Relaxed structures: W3ReSe7Te

The amount of P in W3ReSe7Te was varied, by putting it in place of one Se atom (site 1 of 7) in cells of 24 and 12 atoms. In each cell the atoms and the lattice relaxed.

W3ReSe7Te (Pm), relaxed in rVV10:
{"group": "Pm", "cell": {"a": 5.864, "b": 3.37, "c": 13.36, "beta": 90.6}, "sites": [["Re", "1b", 0.6348, 0.5, 0.753], ["Se", "1a", 0.1688, 0, 0.1164], ["Se", "1a", 0.174, 0, 0.3703], ["Se", "1a", 0.8282, 0, 0.6347], ["Se", "1a", 0.833, 0, 0.8721], ["Se", "1b", 0.323, 0.5, 0.6204], ["Se", "1b", 0.3309, 0.5, 0.8856], ["Se", "1b", 0.6674, 0.5, 0.1191], ["Te", "1b", 0.6745, 0.5, 0.3878], ["W", "1a", 0.1889, 0, 0.7533], ["W", "1a", 0.842, 0, 0.2435], ["W", "1b", 0.3344, 0.5, 0.2437]]}

P substituting for Se (site 1 of 7) in W3ReSe7Te (Pm), 7.14% P, relaxed in r2SCAN+D3(BJ):
24
Lattice="0 -6.6756 0 5.7316 -3.3378 -0.018 -0.0421 3.3378 13.1741" pbc="T T T"
Se 0.967 -6.677 1.524
Se 0.967 -3.336 1.524
Se 3.818 -8.345 1.552
Se 3.82 -5.007 1.558
W 4.805 -6.678 3.179
W 1.893 -5.007 3.193
W 4.805 -3.335 3.179
W 1.895 -1.669 3.191
Se 0.969 -3.337 4.853
Se 0.969 -0.001 4.853
Te 3.836 -5.007 5.069
Te 3.833 -1.669 5.071
Se 1.862 -5.007 8.225
Se 4.713 -6.683 8.349
Se 4.713 -3.33 8.349
Se 1.865 -1.669 8.296
Re 3.682 -5.007 9.923
W 0.974 -3.39 9.944
Re 3.734 -1.669 9.941
W 0.974 0.052 9.944
Se 4.719 -3.349 11.526
Se 4.719 0.012 11.526
P 1.882 1.669 11.515
Se 1.862 -1.669 11.589

P substituting for Se (site 1 of 7) in W3ReSe7Te (Pm), 7.14% P, relaxed in rVV10:
24
Lattice="0 -6.7812 0 5.8282 -3.3906 -0.0206 -0.0486 3.3906 13.2822" pbc="T T T"
Se 3.879 -8.476 1.542
Se 0.981 -6.783 1.516
Se 0.981 -3.389 1.516
Se 3.882 -5.086 1.551
W 4.885 -6.784 3.203
W 1.923 -5.086 3.219
W 4.885 -3.387 3.203
W 1.926 -1.695 3.217
Se 0.984 -3.39 4.912
Se 0.984 -0.001 4.912
Te 3.901 -5.086 5.129
Te 3.898 -1.695 5.133
Se 1.885 -5.086 8.263
Se 1.887 -1.695 8.338
Se 4.792 -6.788 8.398
Se 4.792 -3.383 8.398
Re 3.729 -5.086 10.006
W 0.994 -3.447 10.027
Re 3.784 -1.695 10.021
W 0.994 0.056 10.027
Se 4.798 -3.402 11.637
Se 4.798 0.012 11.637
P 1.909 1.695 11.624
Se 1.886 -1.695 11.708

P substituting for Se (site 1 of 7) in W3ReSe7Te (Pm), 14.3% P, relaxed in r2SCAN+D3(BJ):
12
Lattice="0 -3.3045 0 -5.7007 0 0.0203 0.0472 0 -13.1743" pbc="T T T"
Se -4.693 0 -11.652
Se -1.86 -1.652 -11.621
W -3.77 -1.652 -9.973
W -0.874 0 -9.988
Se -4.691 0 -8.301
Te -1.84 -1.652 -8.086
Se -3.792 -1.652 -4.887
Se -0.972 0 -4.817
Re -1.958 -1.652 -3.201
W -4.716 0 -3.195
P -3.792 -1.652 -1.628
Se -0.962 0 -1.574

P substituting for Se (site 1 of 7) in W3ReSe7Te (Pm), 14.3% P, relaxed in rVV10:
12
Lattice="0 -3.3621 0 -5.7983 0 0.0235 0.055 0 -13.2803" pbc="T T T"
Se -4.768 0 -11.763
Se -1.888 -1.681 -11.732
W -3.83 -1.681 -10.051
W -0.884 0 -10.07
Se -4.766 0 -8.348
Te -1.865 -1.681 -8.132
Se -3.859 -1.681 -4.946
Se -0.985 0 -4.867
Re -1.997 -1.681 -3.221
W -4.787 0 -3.213
P -3.857 -1.681 -1.629
Se -0.973 0 -1.568
